Relaxed structures: Na5Cl4Br

Biaxial strain was applied to Na5Cl4Br in the (0001) plane. Positive strain is tensile. Indices refer to the conventional cell of the ordered crystal (R-3m). On the cubic axes of the simpler crystal in which Cl and Br aren't told apart, (0001) is of the type {111}. The atoms and the rest of the lattice relaxed, so that the only stress is the imposed one.

Na5Cl4Br (R-3m), relaxed in r2SCAN (VASP):
{"group": "R-3m", "cell": {"a": 3.99, "c": 48.947}, "sites": [["Br", "3b", 0, 0, 0.5], ["Cl", "6c", 0, 0, 0.0979], ["Cl", "6c", 0, 0, 0.3006], ["Na", "3a", 0, 0, 0], ["Na", "6c", 0, 0, 0.2029], ["Na", "6c", 0, 0, 0.3988]]}

Na5Cl4Br (R-3m), -0.75% biaxial strain in the (0001) plane, relaxed in PBEsol (VASP):
{"group": "R-3m", "cell": {"a": 3.971, "c": 49.355}, "sites": [["Br", "3b", 0, 0, 0.5], ["Cl", "6c", 0, 0, 0.0978], ["Cl", "6c", 0, 0, 0.3007], ["Na", "3a", 0, 0, 0], ["Na", "6c", 0, 0, 0.2029], ["Na", "6c", 0, 0, 0.3985]]}

Na5Cl4Br (R-3m), -1.5% biaxial strain in the (0001) plane, relaxed in PBEsol (VASP):
{"group": "R-3m", "cell": {"a": 3.941, "c": 49.677}, "sites": [["Br", "3b", 0, 0, 0.5], ["Cl", "6c", 0, 0, 0.0979], ["Cl", "6c", 0, 0, 0.3007], ["Na", "3a", 0, 0, 0], ["Na", "6c", 0, 0, 0.2029], ["Na", "6c", 0, 0, 0.3986]]}

Na5Cl4Br (R-3m), -2.25% biaxial strain in the (0001) plane, relaxed in PBEsol (VASP):
{"group": "R-3m", "cell": {"a": 3.911, "c": 49.995}, "sites": [["Br", "3b", 0, 0, 0.5], ["Cl", "6c", 0, 0, 0.0979], ["Cl", "6c", 0, 0, 0.3007], ["Na", "3a", 0, 0, 0], ["Na", "6c", 0, 0, 0.2029], ["Na", "6c", 0, 0, 0.3986]]}

Na5Cl4Br (R-3m), -2.25% biaxial strain in the (0001) plane, relaxed in r2SCAN (VASP):
{"group": "R-3m", "cell": {"a": 3.9, "c": 49.94}, "sites": [["Br", "3b", 0, 0, 0.5], ["Cl", "6c", 0, 0, 0.0979], ["Cl", "6c", 0, 0, 0.3008], ["Na", "3a", 0, 0, 0], ["Na", "6c", 0, 0, 0.2026], ["Na", "6c", 0, 0, 0.3983]]}

Na5Cl4Br (R-3m), -2.25% biaxial strain in the (0001) plane, other dimensions held, relaxed in PBEsol (VASP):
{"group": "R-3m", "cell": {"a": 3.911, "c": 49.015}, "sites": [["Br", "3b", 0, 0, 0.5], ["Cl", "6c", 0, 0, 0.0978], ["Cl", "6c", 0, 0, 0.3007], ["Na", "3a", 0, 0, 0], ["Na", "6c", 0, 0, 0.2029], ["Na", "6c", 0, 0, 0.3985]]}
